Bi2Cr2Al2O9 (Pbam)

The starting structure is that of Bi2Al4O9 (Pbam), with the Al on one of its sites replaced by Cr.

VASP relaxed the atoms and the lattice in PBE+U, with PBE PAW potentials (O, Al, Cr_pv, Bi), a 520 eV cutoff, Gaussian smearing of 0.05 eV, U = 3.7 eV on Cr d and 3×3×4 k-points along the computed cell's own vectors. r2SCAN was run once at that geometry, with no U, from the same starting spins. Its potential for Cr has the 3p shell in the core. The spins are collinear and spin–orbit coupling is left out, so no moment has an orbital part. An atom's moment is the part within a sphere round it, so the atoms' moments needn't add up to the cell's. In a test, such moments on V to Ni lay typically 0.2 to 0.4 μB from measured ordered moments. In a test, a search of spin orders like the one below ended with antiparallel spins for three in four known antiferromagnets, and with parallel ones for seven in eight ferromagnets.

Computing times, on virtual CPUs of a shared server
Method | k-points | Work | Runs | Total CPU time
PBE+U (VASP) | 3×3×4 | 1 cell of 30 atoms, relaxed | 7 | 2.6 h
r2SCAN (VASP) | 3×3×4 | 1 cell of 30 atoms, fixed geometry | 1 | 61 min
A total includes any relaxation, mostly from another method's geometry, and further runs for band edges, spin states, other properties or references, whose cells and meshes can differ.

The PBE+U formation energy is against the pure elements, each relaxed by the same method but with no U on Cr. It includes the fitted corrections of Wang et al. (2021) that the Materials Project uses: −0.687 eV for each O and −1.999 eV for each Cr. In a test on known compounds, such values lay typically 0.05 eV per atom from measured enthalpies, and over 0.18 in one case of ten. It doesn't show whether the crystal is stable against other compounds.

The crystal is orthorhombic (Pbam). Its 30-atom cell in fractional coordinates:
a, b, c = 7.951, 8.38, 5.93 Å; α, β, γ = 90°, 90°, 90°
O 0.3477 0.9375 0
O 0.6523 0.0625 0
O 0.8477 0.5625 0
O 0.1523 0.4375 0
O 0.3535 0.9122 0.5
O 0.6465 0.0878 0.5
O 0.8535 0.5878 0.5
O 0.1465 0.4122 0.5
O 0.8776 0.2843 0.2518
O 0.1224 0.7157 0.2518
O 0.3776 0.2157 0.7482
O 0.6224 0.7843 0.7482
O 0 0 0.5
O 0.5 0.5 0.5
O 0.3776 0.2157 0.2518
O 0.6224 0.7843 0.2518
O 0.8776 0.2843 0.7482
O 0.1224 0.7157 0.7482
Al 0.143 0.8415 0.5
Al 0.857 0.1585 0.5
Al 0.643 0.6585 0.5
Al 0.357 0.3415 0.5
Cr 0 0.5 0.2604
Cr 0.5 0 0.7396
Cr 0 0.5 0.7396
Cr 0.5 0 0.2604
Bi 0.3203 0.6763 0
Bi 0.6797 0.3237 0
Bi 0.8203 0.8237 0
Bi 0.1797 0.1763 0

Spin moments in μB, in the same order of atoms:
PBE+U: 0.00 0.00 0.00 0.00 0.00 0.00 0.00 0.00 −0.01 −0.01 −0.01 −0.01 0.00 0.00 0.01 0.01 0.01 0.01 0.00 0.00 0.00 0.00 2.90 2.90 −2.90 −2.90 0.00 0.00 0.00 0.00
r2SCAN: 0.00 0.00 0.00 0.00 0.00 0.00 0.00 0.00 0.00 0.00 0.00 0.00 0.00 0.00 0.00 0.00 0.00 0.00 0.00 0.00 0.00 0.00 2.83 2.83 −2.83 −2.83 0.00 0.00 0.00 0.00

Net spin moment of the 30-atom cell: PBE+U gives 0.00 μB, r2SCAN gives 0.00 μB
Formation energy: PBE+U gives −2.502 eV/atom
Volume: PBE+U gives 13.17 Å³ per atom

In PBE+U the state given has antiparallel spins that cancel, and a gap at the computed k-points. Its spins started with sizes of 4 μB on Cr. The crystal was first relaxed from a start with parallel spins, and two other patterns of signs were then tried at that geometry. The lower lay 14 meV per atom of Cr below the first state, so it was relaxed in its turn and is the one given. The first had parallel spins, with a net moment of 12.00 μB for this cell. An order that wasn't tried may lie lower. The relaxation kept the symmetry of the atoms and their starting spins. Any distortions of under 0.02 Å were then averaged out.